H3PS4 (Cm)

The starting structure is a calculated one from the Alexandria database (agm006080761).

Method
Structure relaxed by r2SCAN+D3(BJ) in the program VASP. Also run on that structure: RPA@r2SCAN (VASP). Relaxed separately: the hybrid HSE06+D3 (VASP) and rev-vdW-DF2 (VASP).

Computing times, on virtual CPUs of a shared AMD EPYC server
Method | k-points | One run
r2SCAN+D3(BJ) (VASP) | 5×5×6 | not given
r2SCAN+D3(BJ) (GPAW) | 5×5×6 | 4.2 min on 2 CPUs
rev-vdW-DF2 (VASP) | 5×5×6 | not given
GLLB-SC (GPAW) | 5×5×6 | 1.9 min on 2 CPUs
TASK (VASP) | 5×5×6 | not given
HSE06+D3 (VASP) | 3×3×3 | not given
r2SCANh (VASP) | 3×3×3 | not given
RPA@r2SCAN (VASP) | n/a | not given
One run is the wall time to compute the 8-atom cell from scratch, at fixed geometry with those k-points, plus any analysis of its bands, orbitals and charges, which differs between methods. Semilocal runs correct the energies, forces and stresses of HSE06+D3 (VASP) for a coarse k-mesh, and a single run's time leaves them out. The RPA's time for a cell covers about twenty starts of its program, on the primitive cell and several k-meshes, which count as one run.

A machine-learned potential finds that this structure, once disturbed, distorts and gains at least 25 meV per atom. The formation energy's elemental references include orthorhombic P and the S8 molecule. The RPA's numerical error is about 5 meV per atom in a crystal with a clear gap and 15 in one without, or at times three times that, so it doesn't resolve smaller differences. HSE06+D3 (VASP): In tests on layered crystals, this functional mostly had a layer's own lattice within 1%, but put the layers 2 to 3% too far apart. The HSE06+D3 k-mesh is coarse, which can put its gap about 0.05 eV off.

Structure
The crystal is monoclinic, Cm (No. 8), with a = 6.737 Å, b = 10.238 Å, c = 5.229 Å, β = 118.2°. Its sites are H 2a (0.571, 0, 0.724), 4b (0.103, 0.1178, 0.480); P 2a (0.002, 0, 0.998); S 2a (0.708, 0, 0.602), 2a (0.262, 0, 0.925), 4b (0.471, 0.3346, 0.207). P has 4 S at 1.96 to 2.08 Å.

Properties
Property | r2SCAN+D3(BJ) | HSE06+D3 | rev-vdW-DF2 | RPA@r2SCAN
Band gap (eV) | 3.04 | 4.05 | 2.48 | n/a
Formation energy (eV/atom) | −0.230 | n/a | −0.181 | −0.226
Volume per atom (Å³) | 19.87 | 21.36 | 19.66 | n/a
Harmonic-mean electron mass (m_e) | 1.296 | n/a | n/a | n/a
Harmonic-mean hole mass (m_e) | 1.54 | 1.77 | 1.43 | n/a

In r2SCAN+D3(BJ) the gap is indirect; the valence edge is mainly S p; the conduction edge is mainly S p and P s.

Stability
At 0 K, the machine-learned potential MACE-MPA-0+D3(BJ) finds a vibration that is very soft or unstable.